Trigonal Pt7Zn2 from first principles

Pt7Zn2 was modelled from Pt7Cu2 (P-31m) by replacing Cu by Zn.

How was it computed?
We optimised the atoms and lattice with plane-wave r2SCAN in our DFT code, keeping the symmetry. For comparison we relaxed it with the hybrid HSE06 (our DFT code) and PBEsol (our DFT code).

Computing times, on virtual CPUs of a shared AMD EPYC server
Method | k-points | One run
r2SCAN (our DFT code) | 8×8×5 | 51 s on 1 CPU
PBEsol (our DFT code) | 8×8×5 | 29 s on 1 CPU
MS2 (GPAW) | 8×8×5 | not given
HSEsol (our DFT code) | 8×8×5 | 54 s on 8 CPUs
HSE06 (our DFT code) | 8×8×5 | 59 s on 8 CPUs
One run is the wall time to compute the 9-atom cell from scratch, at fixed geometry with those k-points, plus any analysis of its bands, orbitals and charges, which differs between methods.

HSE06 tends to make a metal's bands too wide and its moments too large, so a GGA is often nearer to measurement. The density of states is a broadened average over interpolated bands, and can be 20% or more from the value at the Fermi level itself.

Where are the atoms?
data_Pt7Zn2
_symmetry_space_group_name_H-M 'P-31m'
_symmetry_Int_Tables_number 162
_cell_length_a 4.792
_cell_length_b 4.792
_cell_length_c 6.726
_cell_angle_alpha 90
_cell_angle_beta 90
_cell_angle_gamma 120
loop_
_atom_site_label
_atom_site_fract_x
_atom_site_fract_y
_atom_site_fract_z
Zn1 0.3333 0.6667 0
Pt1 0 0 0
Pt2 0 0.3364 0.3236

What does the calculation predict?
Formation energy (eV/atom): r2SCAN gives −0.311, HSE06 gives −0.370, PBEsol gives −0.277
Volume per atom (Å³): r2SCAN gives 14.86, HSE06 gives 14.80, PBEsol gives 14.63
Bulk modulus (GPa): r2SCAN gives 240, HSE06 gives 238, PBEsol gives 252
Density of states within 0.4 eV of E_F (states/eV per atom): r2SCAN gives 0.68, HSE06 gives 0.55, PBEsol gives 0.71
Shear modulus (GPa): r2SCAN gives 73, HSE06 gives 74, PBEsol gives 79
Debye temperature from elasticity (K): r2SCAN gives 271, HSE06 gives 272, PBEsol gives 281

It has no band gap in r2SCAN, and the states at the Fermi level are mainly Pt d. It has none in HSEsol or HSE06 either.

What is known of its stability?
At 0 K, PBEsol finds no imaginary vibration at the zone centre.